Orthorhombic InAgO from first principles

This crystal was built from InCuO (Pma2; itself made from Cu2O by substitution) by replacing Cu by Ag.

The geometry is from rev-vdW-DF2 (VASP, 520 eV cutoff) under symmetry constraints.

Computing times, on virtual CPUs of a shared server
Method | k-points | One run
rev-vdW-DF2 (VASP) | 5×8×4 | 2.6 min on 6 CPUs
One run is the wall time to compute the 12-atom cell from scratch, at fixed geometry with those k-points, plus any analysis of its bands, orbitals and charges, which differs between methods.

An atom moved by 0.9 Å as the cell relaxed, so its bonds may not be those that it was built with. The density of states is a broadened average over interpolated bands, and can be 20% or more from the value at the Fermi level itself.

The crystal is orthorhombic (Pma2). Its primitive cell in fractional coordinates:
a, b, c = 6.897, 4.017, 8.275 Å; α, β, γ = 90°, 90°, 90°
O 0.25 0.1992 0.9856
O 0.75 0.8008 0.9856
O 0.75 0.5369 0.6171
O 0.25 0.4631 0.6171
Ag 0.25 0.9205 0.7577
Ag 0 0.5 0.9688
Ag 0.5 0.5 0.9688
Ag 0.75 0.0795 0.7577
In 0.25 0.9195 0.2106
In 0.75 0.0805 0.2106
In 0.5 0.5 0.4602
In 0 0.5 0.4602

Property | rev-vdW-DF2
Formation energy (eV/atom) | −0.438
Volume per atom (Å³) | 19.11
Density of states within 0.4 eV of E_F (states/eV per atom) | 0.15

It has no band gap in rev-vdW-DF2, and the states at the Fermi level are mainly O p, In s and In p.